Relaxed structures: MoNCl3

One point defect at a time was put into MoNCl3: N vacancy (site 2 of 2); Cl vacancy (site 4 of 6); Mo vacancy (site 2 of 2). The perfect cell has 40 atoms. Its lattice was held, and the atoms relaxed.

A neutral N vacancy (site 2 of 2) in MoNCl3 (P-1), 40-atom cell, spin-polarized, relaxed in r2SCAN+rVV10 (doubtful: the result may have an error that comes from the set-up or the analysis):
39
Lattice="-5.0031 -7.558 -0.0532 4.8958 -2.5598 8.3537 -5.5739 5.1642 8.2742" pbc="T T T"
Mo -0.664 -0.269 1.974
Cl -3.461 -8.172 2.48
Cl -3.274 -4.034 2.621
N -0.899 -2.161 2.659
Mo -1.059 -3.79 3.05
N -1.173 0.615 3.484
Cl -1.17 -6.32 4.329
Mo -6.556 -5.759 4.713
N -1.706 -3.384 5.039
Cl -4.41 -5.406 5.451
Cl -3.954 -1.537 5.697
Cl 3.334 -2.043 6.007
Mo -2.126 -2.581 6.434
Cl -0.216 -1.466 6.724
Cl -2.258 1.4 6.905
Cl 0.498 -5.337 7.221
Cl -7.887 -1.882 7.307
Cl -2.493 -4.257 7.889
Cl -5.43 3.494 7.894
Cl -2.78 -0.989 8.817
Cl -0.357 -8.515 8.922
Cl -5.467 -2.991 9.123
Cl -3.683 -7.234 9.378
Cl -5.884 0.392 9.431
Cl 2.126 -3.211 9.466
Mo -3.51 -2.632 10.287
N -3.922 -4.536 10.861
Cl -1.362 -3.093 10.972
Cl -1.477 1.354 11.076
Mo -4.24 -6.129 11.303
N -4.052 -1.789 11.623
Cl -1.781 -6.22 12.033
Cl -4.529 1.257 12.439
Cl 0.93 -0.903 12.551
N -4.589 -5.623 13.313
Mo -4.575 -1.32 13.599
Cl -2.314 -1.12 13.851
N -4.792 -2.898 14.107
Mo -5.049 -4.862 14.734

A neutral N vacancy (site 2 of 2) in MoNCl3 (P-1), 40-atom cell, spin-polarized, relaxed in rVV10 (doubtful: the result may have an error that comes from the set-up or the analysis):
39
Lattice="-4.9328 -7.6038 -0.0192 4.8376 -2.6202 8.4015 -5.5686 5.2061 8.3327" pbc="T T T"
Mo -0.658 -0.299 1.997
Cl -3.304 -4.062 2.623
N -0.887 -2.177 2.669
Mo -1.063 -3.832 3.083
N -1.169 0.591 3.534
Cl -1.187 -6.371 4.394
Mo -6.487 -5.807 4.798
N -1.713 -3.385 5.067
Cl -4.319 -5.489 5.532
Cl -4.002 -1.54 5.785
Cl 3.22 -2.111 6.086
Mo -2.127 -2.582 6.493
Cl -0.195 -1.45 6.779
Cl -2.289 1.434 6.97
Cl 0.512 -5.394 7.309
Cl -7.781 -1.916 7.364
Cl -5.422 3.496 7.948
Cl -2.464 -4.293 7.954
Cl -2.755 -0.984 8.901
Cl -0.331 -8.613 9.017
Cl -5.468 -3.019 9.208
Cl -3.64 -7.311 9.456
Cl 2.055 -3.239 9.5
Cl -5.887 0.374 9.494
Mo -3.478 -2.664 10.38
Cl -8.911 -2.999 10.814
N -3.905 -4.583 10.945
Cl -1.3 -3.153 11.051
Cl -1.573 1.362 11.057
Mo -4.254 -6.19 11.39
N -4.018 -1.815 11.743
Cl -1.747 -6.3 12.169
Cl -4.497 1.255 12.532
Cl 0.868 -0.973 12.605
N -4.607 -5.709 13.4
Mo -4.548 -1.358 13.726
Cl -2.261 -1.176 14.023
N -4.789 -2.957 14.237
Mo -5.045 -4.93 14.851

A neutral Cl vacancy (site 4 of 6) in MoNCl3 (P-1), 40-atom cell, spin-polarized, relaxed in r2SCAN+rVV10:
39
Lattice="-5.0031 -7.558 -0.0532 4.8958 -2.5598 8.3537 -5.5739 5.1642 8.2742" pbc="T T T"
Mo -0.992 -0.132 1.782
N -0.82 -1.966 2.514
Cl -3.28 -3.77 2.786
Mo -1.016 -3.575 3.027
N -1.326 0.638 3.235
Cl -6.684 -3.775 4
Cl -1.184 -6.219 4.227
N -1.579 -3.139 5.009
Mo -1.761 1.162 5.224
Cl -4.501 -6.17 5.388
N -1.959 -0.413 5.735
Cl -4.323 -2.024 5.767
Cl 3.392 -2.083 6.065
Mo -2.145 -2.383 6.388
Cl 0.391 -5.353 7.128
Cl -7.738 -1.792 7.114
Cl -2.286 2.285 7.125
Cl -0.143 -1.815 7.351
Cl -2.655 -4.15 7.81
Cl -5.301 3.558 7.958
Cl -3.056 -0.837 8.74
Cl 0.023 -8.562 8.906
Cl -5.577 -3.102 9.233
Cl 1.867 -3.194 9.33
Cl -6.084 0.452 9.411
Cl -3.283 -7.26 9.473
Mo -3.545 -2.595 10.174
Cl -1.366 -2.979 10.767
N -3.761 -4.564 10.853
Cl -1.175 1.128 11.078
Mo -3.936 -6.151 11.347
N -4.061 -1.798 11.548
Cl -4.454 1.308 12.305
Cl 0.948 -1.16 12.645
N -4.521 -5.653 13.321
Mo -4.613 -1.302 13.515
Cl -2.359 -1.08 13.811
N -4.804 -2.889 14.008
Mo -4.953 -4.835 14.713

A neutral Cl vacancy (site 4 of 6) in MoNCl3 (P-1), 40-atom cell, spin-polarized, relaxed in rVV10:
39
Lattice="-4.9328 -7.6038 -0.0192 4.8376 -2.6202 8.4015 -5.5686 5.2061 8.3327" pbc="T T T"
Cl -4.658 -6.106 0.722
Mo -1.02 -0.137 1.809
N -0.712 -1.939 2.544
Cl -3.242 -3.727 2.775
Mo -0.949 -3.58 3.061
N -1.354 0.643 3.279
Cl -6.61 -3.787 4.075
Cl -1.19 -6.236 4.251
N -1.546 -3.146 5.041
Mo -1.76 1.194 5.299
Cl -4.4 -6.184 5.458
Cl -4.34 -2.024 5.773
N -1.951 -0.405 5.811
Cl 3.262 -2.08 6.193
Mo -2.149 -2.396 6.437
Cl -7.641 -1.845 7.121
Cl 0.363 -5.408 7.213
Cl -2.273 2.303 7.238
Cl -0.142 -1.827 7.459
Cl -2.694 -4.205 7.837
Cl -5.329 3.552 7.952
Cl -3.093 -0.858 8.811
Cl 1.788 -3.311 9.39
Cl -5.644 -3.116 9.36
Cl -6.048 0.481 9.463
Cl -3.179 -7.387 9.553
Mo -3.553 -2.648 10.263
Cl -1.33 -3.035 10.807
N -3.758 -4.639 10.903
Cl -1.246 1.032 11
Mo -3.936 -6.245 11.415
N -4.034 -1.842 11.673
Cl -4.371 1.298 12.408
Cl 0.857 -1.201 12.769
N -4.58 -5.721 13.369
Mo -4.596 -1.331 13.642
Cl -2.322 -1.13 13.997
N -4.82 -2.937 14.138
Mo -4.965 -4.906 14.805

A neutral Mo vacancy (site 2 of 2) in MoNCl3 (P-1), 40-atom cell, relaxed in r2SCAN+rVV10 (doubtful: the result may have an error that comes from the set-up or the analysis):
39
Lattice="-5.0031 -7.558 -0.0532 4.8958 -2.5598 8.3537 -5.5739 5.1642 8.2742" pbc="T T T"
Mo -0.571 -0.14 1.886
Cl -3.432 -8.167 2.57
N -0.893 -2.089 2.617
N -1.206 0.708 3.13
Cl -3.411 -3.776 3.157
Mo -1.131 -3.637 3.178
Cl -6.657 -3.544 3.957
Cl -1.333 -6.139 4.509
N -1.478 -2.884 5.173
Cl -4.1 -1.524 5.738
Cl 0.042 0.566 5.713
Cl -2.636 1.254 6.026
N -1.519 0.108 6.132
Mo -2.077 -2.18 6.555
Cl -7.67 -1.806 6.955
Cl 0.394 -5.323 7.261
Cl -4.986 3.321 7.627
Cl -2.795 -4.034 7.666
Cl -0.187 -1.848 7.768
Cl 0.007 -8.564 8.722
Cl -3.209 -0.688 8.839
Cl 2.423 -3.293 9.073
Cl -5.68 -3.052 9.169
Cl -3.113 -7.206 9.375
Cl -6.399 0.336 9.552
Mo -3.706 -2.52 10.211
N -3.776 -4.497 10.718
Cl -1.498 -2.813 10.774
Cl -1.041 0.999 10.964
Mo -3.792 -6.091 11.238
N -4.262 -1.805 11.612
Cl -4.507 1.244 12.306
Cl 0.8 -0.971 12.548
N -4.485 -5.551 13.149
Mo -4.678 -1.266 13.623
Cl -2.422 -1.047 13.798
N -4.845 -2.858 14.09
Cl -2.151 2.97 14.278
Mo -4.911 -4.893 14.62

A neutral Mo vacancy (site 2 of 2) in MoNCl3 (P-1), 40-atom cell, relaxed in rVV10 (doubtful: the result may have an error that comes from the set-up or the analysis):
39
Lattice="-4.9328 -7.6038 -0.0192 4.8376 -2.6202 8.4015 -5.5686 5.2061 8.3327" pbc="T T T"
Mo -0.493 -0.13 1.956
N -0.852 -2.105 2.634
Cl -3.437 -3.763 3.155
Mo -1.129 -3.669 3.2
N -1.083 0.728 3.248
Cl -6.592 -3.539 4.003
Cl -1.39 -6.166 4.611
N -1.462 -2.897 5.202
Cl -4.107 -1.511 5.764
Cl 0.106 0.612 5.867
Cl -2.621 1.297 6.083
N -1.484 0.135 6.234
Mo -2.078 -2.2 6.609
Cl -7.563 -1.832 6.952
Cl 0.422 -5.381 7.36
Cl -2.815 -4.098 7.683
Cl -4.96 3.319 7.668
Cl -0.18 -1.89 7.861
Cl 0.107 -8.644 8.86
Cl -3.258 -0.711 8.906
Cl 2.378 -3.28 9.208
Cl -5.732 -3.112 9.225
Cl -3.051 -7.258 9.409
Cl -6.417 0.312 9.618
Mo -3.743 -2.57 10.294
N -3.791 -4.554 10.788
Cl -1.498 -2.843 10.848
Cl -8.828 -3.082 10.949
Cl -1.137 0.964 10.921
Mo -3.799 -6.177 11.302
N -4.304 -1.851 11.72
Cl -4.472 1.215 12.388
Cl 0.749 -1.04 12.526
N -4.53 -5.639 13.224
Mo -4.686 -1.305 13.749
Cl -2.398 -1.122 13.916
N -4.872 -2.917 14.222
Cl -2.267 2.94 14.456
Mo -4.914 -4.972 14.729
